Relaxed structures: TiHf2NbSi4

Biaxial strain was applied to TiHf2NbSi4 in the (100) plane. Positive strain is tensile. Indices refer to the conventional cell of the ordered crystal (Pmmm). The atoms and the rest of the lattice relaxed, so that the only stress is the imposed one.

TiHf2NbSi4 (Pmmm), -0.8% biaxial strain in the (100) plane, relaxed in PBEsol (VASP):
{"group": "Pmmm", "cell": {"a": 3.737, "b": 4.502, "c": 7.489}, "sites": [["Hf", "1b", 0.5, 0, 0], ["Hf", "1e", 0, 0.5, 0], ["Nb", "1d", 0.5, 0, 0.5], ["Si", "2q", 0, 0, 0.2575], ["Si", "2t", 0.5, 0.5, 0.2627], ["Ti", "1g", 0, 0.5, 0.5]]}

TiHf2NbSi4 (Pmmm), +0.8% biaxial strain in the (100) plane, relaxed in PBEsol (VASP):
{"group": "Pmmm", "cell": {"a": 3.683, "b": 4.575, "c": 7.61}, "sites": [["Hf", "1b", 0.5, 0, 0], ["Hf", "1e", 0, 0.5, 0], ["Nb", "1d", 0.5, 0, 0.5], ["Si", "2q", 0, 0, 0.2576], ["Si", "2t", 0.5, 0.5, 0.2626], ["Ti", "1g", 0, 0.5, 0.5]]}

TiHf2NbSi4 (Pmmm), +1.6% biaxial strain in the (100) plane, relaxed in PBEsol (VASP):
{"group": "Pmmm", "cell": {"a": 3.657, "b": 4.611, "c": 7.671}, "sites": [["Hf", "1b", 0.5, 0, 0], ["Hf", "1e", 0, 0.5, 0], ["Nb", "1d", 0.5, 0, 0.5], ["Si", "2q", 0, 0, 0.2576], ["Si", "2t", 0.5, 0.5, 0.2625], ["Ti", "1g", 0, 0.5, 0.5]]}

TiHf2NbSi4 (Pmmm), +1.6% biaxial strain in the (100) plane, other dimensions held, relaxed in PBEsol (VASP):
{"group": "Pmmm", "cell": {"a": 3.709, "b": 4.611, "c": 7.671}, "sites": [["Hf", "1b", 0.5, 0, 0], ["Hf", "1e", 0, 0.5, 0], ["Nb", "1d", 0.5, 0, 0.5], ["Si", "2q", 0, 0, 0.2577], ["Si", "2t", 0.5, 0.5, 0.2626], ["Ti", "1g", 0, 0.5, 0.5]]}
